Relaxed structures: Mn2Fe3Co2

In Mn2Fe3Co2, every Mn atom was replaced by Ti, Cr, Ni or Pd. Each began in the structure of Mn2Fe3Co2, and the atoms and the lattice relaxed within its symmetry.

Ti2Fe3Co2 (Cm), spin-polarized, relaxed in r2SCAN (doubtful):
{"group": "Cm", "cell": {"a": 16.924, "b": 4.075, "c": 2.591, "beta": 96.52}, "sites": [["Co", "2a", 0.2137, 0.5, 0.1435], ["Co", "2a", 0.2829, 0, 0.8608], ["Fe", "2a", 0.1493, 0, 0.4177], ["Fe", "2a", 0.4273, 0, 0.2636], ["Fe", "2a", 0.4998, 0.5, 0.0193], ["Ti", "2a", 0.0719, 0.5, 0.7185], ["Ti", "2a", 0.3551, 0.5, 0.5767]]}

Cr2Fe3Co2 (Cm), spin-polarized, relaxed in r2SCAN (doubtful):
{"group": "Cm", "cell": {"a": 16.378, "b": 4.032, "c": 2.414, "beta": 95.45}, "sites": [["Co", "2a", 0.2145, 0.5, 0.151], ["Co", "2a", 0.2862, 0, 0.8593], ["Cr", "2a", 0.0702, 0.5, 0.7107], ["Cr", "2a", 0.3574, 0.5, 0.5751], ["Fe", "2a", 0.1444, 0, 0.4254], ["Fe", "2a", 0.4273, 0, 0.2778], ["Fe", "2a", 0.5, 0.5, 0.0007]]}

Ni2Fe3Co2 (started in Imm2), spin-polarized, relaxed in r2SCAN (doubtful: it relaxed to a cell whose proportions differ from the given one's by over 8%):
{"group": "Cm", "cell": {"a": 18.536, "b": 3.311, "c": 2.592, "beta": 98.04}, "sites": [["Co", "2a", 0.2172, 0.5, 0.7171], ["Co", "2a", 0.2836, 0, 0.2828], ["Fe", "2a", 0.0005, 0, 0.0013], ["Fe", "2a", 0.1461, 0, 0.147], ["Fe", "2a", 0.4244, 0, 0.4236], ["Ni", "2a", 0.0728, 0.5, 0.5738], ["Ni", "2a", 0.3553, 0.5, 0.8544]]}

Pd2Fe3Co2 (Imm2), spin-polarized, relaxed in r2SCAN (doubtful: it relaxed to a cell whose proportions differ from the given one's by over 8%):
{"group": "Imm2", "cell": {"a": 2.777, "b": 3.224, "c": 19.948}, "sites": [["Co", "2b", 0, 0.5, 0.2833], ["Co", "2b", 0, 0.5, 0.7254], ["Fe", "2b", 0, 0.5, 0.0026], ["Fe", "2b", 0, 0.5, 0.5709], ["Fe", "2b", 0, 0.5, 0.8462], ["Pd", "2b", 0, 0.5, 0.1466], ["Pd", "2b", 0, 0.5, 0.4248]]}

Pd2Fe3Co2 (Cm), held on the lattice of Mn2Fe3Co2, spin-polarized, relaxed in PBEsol:
{"group": "Cm", "cell": {"a": 16.01, "b": 3.933, "c": 2.396, "beta": 95.89}, "sites": [["Co", "2a", 0.2155, 0.5, 0.177], ["Co", "2a", 0.2797, 0, 0.8644], ["Fe", "2a", 0.0018, 0, 0.1415], ["Fe", "2a", 0.1466, 0, 0.4009], ["Fe", "2a", 0.4261, 0, 0.1329], ["Pd", "2a", 0.0695, 0.5, 0.7256], ["Pd", "2a", 0.3606, 0.5, 0.5577]]}

Pd2Fe3Co2 (Cm), held on the lattice of Mn2Fe3Co2, spin-polarized, relaxed in r2SCAN:
{"group": "Cm", "cell": {"a": 16.611, "b": 4.082, "c": 2.535, "beta": 96.7}, "sites": [["Co", "2a", 0.2152, 0.5, 0.147], ["Co", "2a", 0.2803, 0, 0.8868], ["Fe", "2a", 0.0014, 0, 0.0518], ["Fe", "2a", 0.1486, 0, 0.4066], ["Fe", "2a", 0.4258, 0, 0.2233], ["Pd", "2a", 0.0711, 0.5, 0.7083], ["Pd", "2a", 0.3576, 0.5, 0.5761]]}
